Crystal record: Ca3As2P (P-62m)

The starting structure is a calculated one, made by putting other elements into a structure from the Materials Project or the Crystallography Open Database and relaxing it with the learned potential PET-OMat.

How was it computed?
The geometry is from HSE06 (VASP, 450 eV cutoff) under symmetry constraints. Single-point runs followed with MS2 (GPAW). Values from r2SCAN (VASP) and the machine-learned potential MACE-MPA-0 follow a separate relaxation.

Computing times, on virtual CPUs of a shared Intel Xeon server
Method | k-points | One run
HSE06 (VASP) | 3×3×3 | not given
r2SCAN (VASP) | 5×5×5 | not given
MS2 (GPAW) | 5×5×5 | 6.7 min on 4 CPUs
MACE-MPA-0 | n/a | under 1 s on 1 CPU
One run is the wall time to compute the 12-atom cell from scratch, at fixed geometry with those k-points, plus any analysis of its bands, orbitals and charges, which differs between methods. Semilocal runs correct the energies, forces and stresses of HSE06 (VASP) for a coarse k-mesh, and a single run's time leaves them out.

The formation energy's elemental references include orthorhombic P. The HSE06 k-mesh is coarse, which can put its gap about 0.05 eV off.

What does the calculation predict?
Property | Method and value
Band gap (eV) | HSE06 gives 0.51, r2SCAN gives 0.14, MS2 gives 0.28
Formation energy (eV/atom) | HSE06 gives −1.201, r2SCAN gives −1.285, MACE-MPA-0 gives −1.098
Volume per atom (Å³) | HSE06 gives 25.65, r2SCAN gives 25.65, MACE-MPA-0 gives 25.65
Bulk modulus (GPa) | MACE-MPA-0 gives 50

In HSE06 the valence edge is mainly As p and P p.

What is known of its stability?
At 0 K, MACE-MPA-0 finds no imaginary vibration in a supercell of 24 atoms.

Where are the atoms?
data_Ca3As2P
_symmetry_space_group_name_H-M 'P-62m'
_symmetry_Int_Tables_number 189
_cell_length_a 7.792
_cell_length_b 7.792
_cell_length_c 5.852
_cell_angle_alpha 90
_cell_angle_beta 90
_cell_angle_gamma 120
loop_
_atom_site_label
_atom_site_fract_x
_atom_site_fract_y
_atom_site_fract_z
P1 0 0 0.3065
Ca1 0 0.3057 0
Ca2 0 0.6519 0.5
As1 0.3333 0.6667 0.2159